Relaxed structures: NbMoSe2Te2

In NbMoSe2Te2, one Mo atom in 4 was replaced by Al, V or Fe. All runs used one cell of 24 atoms, in which the atoms and the lattice relaxed.

NbMoSe2Te2 (P3m1), relaxed in rev-vdW-DF2 (VASP):
{"group": "P3m1", "cell": {"a": 3.487, "c": 13.508}, "sites": [["Mo", "1b", "1/3", "2/3", 0.7336], ["Nb", "1c", "2/3", "1/3", 0.2678], ["Se", "1b", "1/3", "2/3", 0.3885], ["Se", "1c", "2/3", "1/3", 0.6156], ["Te", "1b", "1/3", "2/3", 0.1238], ["Te", "1c", "2/3", "1/3", 0.8707]]}

Al substituting for Mo in NbMoSe2Te2 (P3m1), 1 in 4, relaxed in rev-vdW-DF2 (VASP):
24
Lattice="7.0755 -0.0023 -0.0627 -3.5397 6.1305 0 -0.1241 -0.0716 13.4752" pbc="T T T"
Te 5.244 3.028 1.626
Te 1.746 3.322 1.567
Te 0.21 5.983 1.567
Te 0.346 0.2 1.92
Mo 5.312 0.99 3.478
Mo -0.087 4.038 3.501
Mo 3.513 4.106 3.478
Al 1.537 0.887 4.208
Se 5.255 3.034 5.024
Se 1.713 3.112 5.079
Se 0.012 6.058 5.08
Se 3.265 5.972 5.291
Se 1.622 0.936 8.195
Se 5.207 0.935 8.166
Se 3.414 4.041 8.166
Se -0.13 4.012 8.278
Nb 3.427 0.02 9.798
Nb 1.731 2.957 9.798
Nb 5.111 2.951 9.771
Nb 3.426 6.064 9.795
Te 5.213 0.963 11.742
Te -0.109 4.024 11.659
Te 3.44 4.032 11.742
Te 1.682 0.971 11.764

V substituting for Mo in NbMoSe2Te2 (P3m1), 1 in 4, relaxed in rev-vdW-DF2 (VASP):
{"group": "P3m1", "cell": {"a": 6.999, "c": 13.387}, "sites": [["Mo", "3d", 0.5004, 0.0009, 0.2671], ["Nb", "1c", "2/3", "1/3", 0.7332], ["Nb", "3d", 0.1733, 0.3465, 0.7314], ["Se", "1a", 0, 0, 0.6159], ["Se", "1c", "2/3", "1/3", 0.3854], ["Se", "3d", 0.1637, 0.3274, 0.382], ["Se", "3d", 0.5022, 0.0043, 0.6092], ["Te", "1a", 0, 0, 0.8716], ["Te", "1c", "2/3", "1/3", 0.1292], ["Te", "3d", 0.0007, 0.5004, 0.8788], ["Te", "3d", 0.1647, 0.3293, 0.1305], ["V", "1a", 0, 0, 0.2676]]}

Fe substituting for Mo in NbMoSe2Te2 (P3m1), 1 in 4, spin-polarized, relaxed in rev-vdW-DF2 (VASP):
{"group": "P3m1", "cell": {"a": 6.992, "c": 13.32}, "sites": [["Fe", "1a", 0, 0, 0.2632], ["Mo", "3d", 0.5019, 0.0038, 0.2676], ["Nb", "1c", "2/3", "1/3", 0.7338], ["Nb", "3d", 0.1733, 0.3466, 0.7323], ["Se", "1a", 0, 0, 0.616], ["Se", "1c", "2/3", "1/3", 0.3885], ["Se", "3d", 0.16, 0.3201, 0.3797], ["Se", "3d", 0.5018, 0.0036, 0.6091], ["Te", "1a", 0, 0, 0.8726], ["Te", "1c", "2/3", "1/3", 0.1278], ["Te", "3d", 0.0005, 0.5002, 0.8799], ["Te", "3d", 0.1637, 0.3274, 0.1307]]}
